Trigonal CdHgZn3Te5 from first principles

CdHgZn3Te5 was derived from CdHgZn3S5 (R3m; itself made from ZnS by substitution) by replacing S by Te.

We optimised the atoms and lattice with plane-wave r2SCAN in our DFT code, keeping the symmetry. We then ran the hybrid HSE06 (VASP) on the result.

Computing times, on virtual CPUs of a shared AMD EPYC server
Method | k-points | One run
r2SCAN (our DFT code) | 7×7×7 | 2.3 min on 2 CPUs
r2SCAN-L (VASP) | 7×7×7 | not given
TPSSh (VASP) | 4×4×4 | not given
HSE06 (VASP) | 4×4×4 | not given
One run is the wall time to compute the 10-atom cell from scratch, at fixed geometry with those k-points, plus any analysis of its bands, orbitals and charges, which differs between methods.

Spin-orbit coupling is left out of the properties listed below, though the crystal holds Hg and Te. For the thermal conductivity, force constants were fitted to randomly displaced supercells, with k-meshes of their own, for the phonons' Boltzmann equation with three-phonon, four-phonon and isotope scattering. The crystal is perfect, ordered and at its 0 K volume, and conduction and scattering by electrons are left out. With r2SCAN or PBEsol, half of about 90 measured crystals came within a fifth and nine in ten within a factor of 2, not counting the softest and most anharmonic, for which no value is given. Heat that tunnels between modes is added, by Wigner's formula. A random alloy can conduct several times less than an ordered one, and tens of times less if its masses differ widely.

The crystal is trigonal (R3m). Its primitive cell in POSCAR format:
CdHgZn3Te5
1.0
-4.4383 0 0
2.2191 -3.8437 0
2.2191 1.2812 18.2945
Te Zn Cd Hg
5 3 1 1
Direct
0.6364 0.3182 0.9545
0.8263 0.9131 0.7394
0.0331 0.5166 0.5497
0.5725 0.7863 0.3588
0.0958 0.0479 0.1437
0.7301 0.865 0.5951
0.9361 0.468 0.4041
0.9997 0.9998 0.9995
0.5333 0.2667 0.8
0.4701 0.735 0.2051

At 0 K, r2SCAN finds no imaginary vibration at the zone centre, though the machine-learned potential PET-OMAD-S finds a vibration that is very soft or unstable.

Band gap (eV): r2SCAN gives 0.80, HSE06 gives 1.21
Formation energy (eV/atom): r2SCAN gives −0.468
Volume per atom (Å³): r2SCAN gives 31.21
Mean lattice thermal conductivity at 300 K (W/(m K)): r2SCAN gives 2.40

In r2SCAN the gap is direct; the valence edge is mainly Te p; the conduction edge is mainly Zn s and Te s. With a new fit of force constants to other supercells, with denser k-meshes, and a denser mesh of phonons, r2SCAN gives a mean lattice thermal conductivity at 300 K of 2.61 W/(m K). Local-orbital rev-vdW-DF2 in the program CP2K disagrees on the band gap, giving 0.24 eV. Rev-vdW-DF2+U in the program VASP disagrees on the band gap, giving 0.35 eV. mBJ in the program VASP has no result, as it failed a test of convergence.